Bi2ScAlO6 (P-6m2)

This crystal was built from La2ScAlO6 (P-6m2; itself made from YAlO3 by substitution) by replacing La by Bi.

Method
VASP relaxed the cell in PBEsol, with PBE PAW potentials (O, Al, Sc_sv, Bi_d), a 520 eV cutoff, Gaussian smearing of 0.02 eV. That geometry also served for the hybrid B3LYP (VASP). A copy was also relaxed with the machine-learned potential SevenNet-0.

Computing times, on virtual CPUs of a shared server
Method | k-points | One run
PBEsol (VASP) | 8×8×2 | 98 s on 1 CPU
rSCAN (VASP) | 8×8×2 | 6 min on 1 CPU
B3LYP (VASP) | 5×5×1 | 11 min on 2 CPUs
SevenNet-0 | n/a | under 1 s on 1 CPU
One run is the wall time to compute the 10-atom cell from scratch, at fixed geometry with those k-points, plus any analysis of its bands, orbitals and charges, which differs between methods.

A machine-learned potential finds that this structure, once disturbed, distorts and gains at least 62 meV per atom. The B3LYP k-mesh misses a band edge, which was reached by a step of 0.20 eV along the PBEsol bands. Spin-orbit coupling is left out of the properties listed below, though the crystal holds Bi.

Structure
data_Bi2ScAlO6
_symmetry_space_group_name_H-M 'P-6m2'
_symmetry_Int_Tables_number 187
_cell_length_a 3.574
_cell_length_b 3.574
_cell_length_c 12.357
_cell_angle_alpha 90
_cell_angle_beta 90
_cell_angle_gamma 120
loop_
_atom_site_label
_atom_site_fract_x
_atom_site_fract_y
_atom_site_fract_z
O1 0.3333 0.6667 0.3322
O2 0 0 0.1456
O3 0.6667 0.3333 0.5
O4 0.6667 0.3333 0
Al1 0 0 0
Sc1 0.3333 0.6667 0.5
Bi1 0.6667 0.3333 0.2381

Properties
Method | Band gap (eV) | Formation energy (eV/atom) | Volume per atom (Å³) | Bulk modulus (GPa)
PBEsol | 1.15 | −2.194 | 13.67 | n/a
B3LYP | 2.80 | n/a | n/a | n/a
SevenNet-0 | n/a | −2.161 | 14.05 | 151

In PBEsol the gap is indirect; the valence edge is mainly O p; the conduction edge is mainly Bi p and O s.

Stability
At 0 K, SevenNet-0 finds it unstable, with imaginary vibration in a supercell of 40 atoms (down to 148i cm⁻¹).